Relaxed structures: SrZrO3

In SrZrO3, a fraction x of the Zr atoms was replaced by Hf. Every composition used one cell of 10 atoms with 2 of these sites, and the atoms and the lattice relaxed.

SrZrO3 (Pmc21), unstable to distortion according to a learned potential, relaxed in PBEsol (VASP):
{"group": "Pmc2_1", "cell": {"a": 4.173, "b": 5.748, "c": 5.748}, "sites": [["O", "2a", 0, 0.2505, 0.5264], ["O", "2b", 0.5, 0.058, 0.2189], ["O", "2b", 0.5, 0.4425, 0.8344], ["Sr", "2a", 0, 0.2511, 0.028], ["Zr", "2b", 0.5, 0.2497, 0.5272]]}

SrZrO3 (Pmc21), unstable to distortion according to a learned potential, relaxed in LDA (Quantum ESPRESSO):
{"group": "Pmc2_1", "cell": {"a": 4.142, "b": 5.683, "c": 5.683}, "sites": [["O", "2a", 0, 0.2511, 0.5258], ["O", "2b", 0.5, 0.0619, 0.2149], ["O", "2b", 0.5, 0.4391, 0.8377], ["Sr", "2a", 0, 0.2522, 0.029], ["Zr", "2b", 0.5, 0.2494, 0.5275]]}

SrZrO3 (Pmc21), unstable to distortion according to a learned potential, relaxed in r2SCAN (VASP):
{"group": "Pmc2_1", "cell": {"a": 4.188, "b": 5.782, "c": 5.782}, "sites": [["O", "2a", 0, 0.2499, 0.527], ["O", "2b", 0.5, 0.055, 0.222], ["O", "2b", 0.5, 0.4447, 0.8323], ["Sr", "2a", 0, 0.2497, 0.0267], ["Zr", "2b", 0.5, 0.2501, 0.5269]]}

SrZrO3 (Pmc21), unstable to distortion according to a learned potential, relaxed in BLYP (SIESTA):
{"group": "Pmc2_1", "cell": {"a": 4.249, "b": 5.889, "c": 5.889}, "sites": [["O", "2a", 0, 0.2497, 0.5276], ["O", "2b", 0.5, 0.0528, 0.2244], ["O", "2b", 0.5, 0.4469, 0.8303], ["Sr", "2a", 0, 0.2492, 0.0259], ["Zr", "2b", 0.5, 0.2503, 0.5267]]}

Sr2HfZrO6 (P4/m), unstable to distortion according to a learned potential, relaxed in LDA (Quantum ESPRESSO):
{"group": "P4/m", "cell": {"a": 5.672, "c": 4.126}, "sites": [["Hf", "1b", 0, 0, 0.5], ["O", "1a", 0, 0, 0], ["O", "1c", 0.5, 0.5, 0], ["O", "4k", 0.1896, 0.3084, 0.5], ["Sr", "2e", 0, 0.5, 0], ["Zr", "1d", 0.5, 0.5, 0.5]]}

Sr2HfZrO6 (P4/m), unstable to distortion according to a learned potential, relaxed in r2SCAN (VASP):
{"group": "P4/m", "cell": {"a": 5.761, "c": 4.162}, "sites": [["Hf", "1b", 0, 0, 0.5], ["O", "1a", 0, 0, 0], ["O", "1c", 0.5, 0.5, 0], ["O", "4k", 0.1965, 0.3003, 0.5], ["Sr", "2e", 0, 0.5, 0], ["Zr", "1d", 0.5, 0.5, 0.5]]}

Sr2HfZrO6 (P4/m), unstable to distortion according to a learned potential, relaxed in BLYP (SIESTA):
{"group": "P4/m", "cell": {"a": 5.872, "c": 4.231}, "sites": [["Hf", "1b", 0, 0, 0.5], ["O", "1a", 0, 0, 0], ["O", "1c", 0.5, 0.5, 0], ["O", "4k", 0.1982, 0.2993, 0.5], ["Sr", "2e", 0, 0.5, 0], ["Zr", "1d", 0.5, 0.5, 0.5]]}

SrHfO3 (P4/mbm), unstable to distortion according to a learned potential, relaxed in BLYP (SIESTA):
{"group": "P4/mbm", "cell": {"a": 5.855, "c": 4.211}, "sites": [["Hf", "2b", 0, 0, 0.5], ["O", "2a", 0, 0, 0], ["O", "4h", 0.2021, 0.2979, 0.5], ["Sr", "2d", 0, 0.5, 0]]}
